Relaxed structures: TiMoNi4

One point defect at a time was put into TiMoNi4: Ti vacancy; Mo-on-Ti antisite. The perfect cell has 24 atoms. Its lattice was held, and the atoms relaxed.

A neutral Ti vacancy in TiMoNi4 (F-43m), 24-atom cell, spin-polarized, relaxed in PBEsol (VASP):
{"group": "P-43m", "cell": {"a": 6.596}, "sites": [["Mo", "4e", 0.2309, 0.2309, 0.2309], ["Ni", "4e", 0.3759, 0.3759, 0.6241], ["Ni", "12i", 0.1265, 0.1265, 0.6223], ["Ti", "3c", 0, 0.5, 0.5]]}

A neutral Mo-on-Ti antisite in TiMoNi4 (F-43m), 24-atom cell, spin-polarized, relaxed in PBEsol (VASP):
{"group": "P-43m", "cell": {"a": 6.596}, "sites": [["Mo", "1a", 0, 0, 0], ["Mo", "4e", 0.2386, 0.2386, 0.2386], ["Ni", "4e", 0.3763, 0.3763, 0.6237], ["Ni", "12i", 0.1267, 0.1267, 0.6218], ["Ti", "3c", 0, 0.5, 0.5]]}
